Relaxed structures: Nb3Ta7

In Nb3Ta7, every Nb atom was replaced by Ti or W. Each began in the structure of Nb3Ta7, and the atoms and the lattice relaxed within its symmetry.

Nb3Ta7 (C2/m), relaxed in BEEF-vdW (VASP):
{"group": "C2/m", "cell": {"a": 14.086, "b": 4.692, "c": 5.756, "beta": 105.73}, "sites": [["Nb", "2a", 0, 0, 0], ["Nb", "4i", 0.2001, 0, 0.7947], ["Ta", "2c", 0, 0, 0.5], ["Ta", "4i", 0.0987, 0.5, 0.4009], ["Ta", "4i", 0.1011, 0.5, 0.9021], ["Ta", "4i", 0.1996, 0, 0.2967]]}

Ti3Ta7 (C2/m), relaxed in PBEsol (VASP):
{"group": "C2/m", "cell": {"a": 13.772, "b": 4.607, "c": 5.64, "beta": 105.51}, "sites": [["Ta", "2c", 0, 0, 0.5], ["Ta", "4i", 0.0985, 0.5, 0.8986], ["Ta", "4i", 0.1014, 0.5, 0.3981], ["Ta", "4i", 0.2003, 0, 0.3024], ["Ti", "2a", 0, 0, 0], ["Ti", "4i", 0.2001, 0, 0.8085]]}

Ti3Ta7 (C2/m), relaxed in BEEF-vdW (VASP):
{"group": "C2/m", "cell": {"a": 13.979, "b": 4.663, "c": 5.715, "beta": 105.64}, "sites": [["Ta", "2c", 0, 0, 0.5], ["Ta", "4i", 0.0988, 0.5, 0.8985], ["Ta", "4i", 0.1012, 0.5, 0.398], ["Ta", "4i", 0.2003, 0, 0.3021], ["Ti", "2a", 0, 0, 0], ["Ti", "4i", 0.2004, 0, 0.8066]]}

W3Ta7 (C2/m), relaxed in PBEsol (VASP):
{"group": "C2/m", "cell": {"a": 13.724, "b": 4.585, "c": 5.601, "beta": 105.63}, "sites": [["Ta", "2c", 0, 0, 0.5], ["Ta", "4i", 0.0984, 0.5, 0.4004], ["Ta", "4i", 0.1022, 0.5, 0.9036], ["Ta", "4i", 0.2, 0, 0.2952], ["W", "2a", 0, 0, 0], ["W", "4i", 0.2006, 0, 0.797]]}

W3Ta7 (C2/m), relaxed in BEEF-vdW (VASP):
{"group": "C2/m", "cell": {"a": 13.892, "b": 4.641, "c": 5.671, "beta": 105.74}, "sites": [["Ta", "2c", 0, 0, 0.5], ["Ta", "4i", 0.0982, 0.5, 0.4005], ["Ta", "4i", 0.1024, 0.5, 0.9038], ["Ta", "4i", 0.2, 0, 0.2948], ["W", "2a", 0, 0, 0], ["W", "4i", 0.2006, 0, 0.7961]]}

W3Ta7 (C2/m), held on the lattice of Nb3Ta7, relaxed in r2SCAN (VASP):
{"group": "C2/m", "cell": {"a": 14.027, "b": 4.667, "c": 5.735, "beta": 105.73}, "sites": [["Ta", "2c", 0, 0, 0.5], ["Ta", "4i", 0.0974, 0.5, 0.4008], ["Ta", "4i", 0.1028, 0.5, 0.9045], ["Ta", "4i", 0.2, 0, 0.2937], ["W", "2a", 0, 0, 0], ["W", "4i", 0.2008, 0, 0.7953]]}

W3Ta7 (C2/m), held on the lattice of Nb3Ta7, relaxed in PBEsol (VASP):
{"group": "C2/m", "cell": {"a": 13.894, "b": 4.639, "c": 5.676, "beta": 105.75}, "sites": [["Ta", "2c", 0, 0, 0.5], ["Ta", "4i", 0.0981, 0.5, 0.4005], ["Ta", "4i", 0.1025, 0.5, 0.9039], ["Ta", "4i", 0.2, 0, 0.2945], ["W", "2a", 0, 0, 0], ["W", "4i", 0.2007, 0, 0.7966]]}

W3Ta7 (C2/m), held on the lattice of Nb3Ta7, relaxed in BEEF-vdW (VASP):
{"group": "C2/m", "cell": {"a": 14.085, "b": 4.692, "c": 5.756, "beta": 105.73}, "sites": [["Ta", "2c", 0, 0, 0.5], ["Ta", "4i", 0.0979, 0.5, 0.4007], ["Ta", "4i", 0.1026, 0.5, 0.9041], ["Ta", "4i", 0.2, 0, 0.2941], ["W", "2a", 0, 0, 0], ["W", "4i", 0.2007, 0, 0.7957]]}
